Relaxed structures: GaAl2N3

In GaAl2N3, every Ga atom was replaced by B or In. Each began in the structure of GaAl2N3, and the atoms and the lattice relaxed within its symmetry.

GaAl2N3 (Cc), relaxed in MS1 (VASP):
{"group": "Cc", "cell": {"a": 5.416, "b": 9.362, "c": 5.407, "beta": 109.61}, "sites": [["Al", "4a", 0.0004, 0.2512, 0.5006], ["Al", "4a", 0.0007, 0.4168, 0], ["Ga", "4a", 0.4986, 0.4161, 0.499], ["N", "4a", 0.1161, 0.4171, 0.3714], ["N", "4a", 0.1291, 0.2549, 0.8724], ["N", "4a", 0.1309, 0.0877, 0.3819]]}

GaAl2N3 (Cc), relaxed in r2SCAN+SOC (our DFT code):
{"group": "Cc", "cell": {"a": 5.403, "b": 9.358, "c": 5.404, "beta": 109.48}, "sites": [["Al", "4a", 0.0006, 0.417, 0.0001], ["Al", "4a", 0.4999, 0.2488, 0.0002], ["Ga", "4a", 0.4999, 0.4155, 0.5], ["N", "4a", 0.1163, 0.417, 0.3714], ["N", "4a", 0.1284, 0.255, 0.8718], ["N", "4a", 0.1307, 0.0877, 0.3819]]}

BAl2N3 (Cc), relaxed in r2SCAN (our DFT code):
{"group": "Cc", "cell": {"a": 5.031, "b": 8.808, "c": 5.006, "beta": 108.21}, "sites": [["Al", "4a", 0.4991, 0.0843, 0.498], ["Al", "4a", 0.5, 0.2567, 0.9987], ["B", "4a", 0.0048, 0.0783, 0.0097], ["N", "4a", 0.3385, 0.0848, 0.1072], ["N", "4a", 0.3861, 0.2711, 0.6085], ["N", "4a", 0.3957, 0.4345, 0.1525]]}

BAl2N3 (Cc), relaxed in PBEsol (our DFT code):
{"group": "Cc", "cell": {"a": 5.033, "b": 8.827, "c": 4.991, "beta": 108.03}, "sites": [["Al", "4a", 0, 0.243, 0.4993], ["Al", "4a", 0.4997, 0.0845, 0.4984], ["B", "4a", 0.0043, 0.0778, 0.0085], ["N", "4a", 0.3367, 0.0848, 0.1059], ["N", "4a", 0.3864, 0.2723, 0.6074], ["N", "4a", 0.397, 0.4355, 0.1551]]}

BAl2N3 (Cc), relaxed in MS1 (VASP):
{"group": "Cc", "cell": {"a": 5.038, "b": 8.824, "c": 5.007, "beta": 108.17}, "sites": [["Al", "4a", 0.4991, 0.0844, 0.4982], ["Al", "4a", 0.5, 0.2567, 0.9988], ["B", "4a", 0.0046, 0.0781, 0.0091], ["N", "4a", 0.3383, 0.0848, 0.107], ["N", "4a", 0.3861, 0.2714, 0.6084], ["N", "4a", 0.3961, 0.4347, 0.1531]]}

BAl2N3 (Cc), relaxed in r2SCAN+SOC (our DFT code):
{"group": "Cc", "cell": {"a": 5.031, "b": 8.808, "c": 5.006, "beta": 108.21}, "sites": [["Al", "4a", 0.4991, 0.0843, 0.498], ["Al", "4a", 0.5, 0.2567, 0.9987], ["B", "4a", 0.0047, 0.0783, 0.0097], ["N", "4a", 0.3385, 0.0848, 0.1072], ["N", "4a", 0.3861, 0.2711, 0.6085], ["N", "4a", 0.3957, 0.4345, 0.1525]]}

InAl2N3 (Cc), relaxed in MS1 (VASP):
{"group": "Cc", "cell": {"a": 5.601, "b": 9.75, "c": 5.566, "beta": 108.89}, "sites": [["Al", "4a", 0.0013, 0.4175, 0.0003], ["Al", "4a", 0.4993, 0.2444, 0.9996], ["In", "4a", 0.0014, 0.0877, 0.0032], ["N", "4a", 0.3526, 0.3981, 0.0984], ["N", "4a", 0.3595, 0.2301, 0.635], ["N", "4a", 0.41, 0.0811, 0.1382]]}

InAl2N3 (Cc), relaxed in r2SCAN+SOC (our DFT code):
{"group": "Cc", "cell": {"a": 5.59, "b": 9.729, "c": 5.554, "beta": 108.9}, "sites": [["Al", "4a", 0.0016, 0.4175, 0.0003], ["Al", "4a", 0.4992, 0.2444, 0.9997], ["In", "4a", 0.0013, 0.0875, 0.0032], ["N", "4a", 0.3537, 0.3987, 0.0995], ["N", "4a", 0.3602, 0.231, 0.6344], ["N", "4a", 0.4083, 0.0811, 0.1376]]}

InAl2N3 (Cc), held on the lattice of GaAl2N3, relaxed in r2SCAN (our DFT code):
{"group": "Cc", "cell": {"a": 5.403, "b": 9.359, "c": 5.404, "beta": 109.48}, "sites": [["Al", "4a", 0.0005, 0.2562, 0.5015], ["Al", "4a", 0.4996, 0.0823, 0.5008], ["In", "4a", 0.4987, 0.4122, 0.4957], ["N", "4a", 0.0904, 0.4192, 0.3616], ["N", "4a", 0.1405, 0.2702, 0.8652], ["N", "4a", 0.1462, 0.102, 0.4006]]}

InAl2N3 (Cc), held on the lattice of GaAl2N3, relaxed in PBEsol (our DFT code):
{"group": "Cc", "cell": {"a": 5.41, "b": 9.369, "c": 5.411, "beta": 109.5}, "sites": [["Al", "4a", 0.0002, 0.256, 0.5014], ["Al", "4a", 0.4999, 0.0821, 0.5008], ["In", "4a", 0.4988, 0.4119, 0.4961], ["N", "4a", 0.0912, 0.4189, 0.3616], ["N", "4a", 0.14, 0.27, 0.865], ["N", "4a", 0.1457, 0.1013, 0.4005]]}

InAl2N3 (Cc), held on the lattice of GaAl2N3, relaxed in MS1 (VASP):
{"group": "Cc", "cell": {"a": 5.417, "b": 9.362, "c": 5.407, "beta": 109.62}, "sites": [["Al", "4a", 0.0003, 0.2564, 0.5018], ["Al", "4a", 0.4998, 0.0825, 0.5012], ["In", "4a", 0.4982, 0.4125, 0.4945], ["N", "4a", 0.0888, 0.4194, 0.3615], ["N", "4a", 0.1413, 0.2709, 0.8652], ["N", "4a", 0.1473, 0.103, 0.4012]]}

InAl2N3 (Cc), held on the lattice of GaAl2N3, relaxed in r2SCAN+SOC (our DFT code):
{"group": "Cc", "cell": {"a": 5.403, "b": 9.358, "c": 5.404, "beta": 109.48}, "sites": [["Al", "4a", 0.0005, 0.2562, 0.5015], ["Al", "4a", 0.4996, 0.0823, 0.5008], ["In", "4a", 0.4987, 0.4122, 0.4957], ["N", "4a", 0.0904, 0.4192, 0.3616], ["N", "4a", 0.1405, 0.2702, 0.8652], ["N", "4a", 0.1462, 0.102, 0.4006]]}
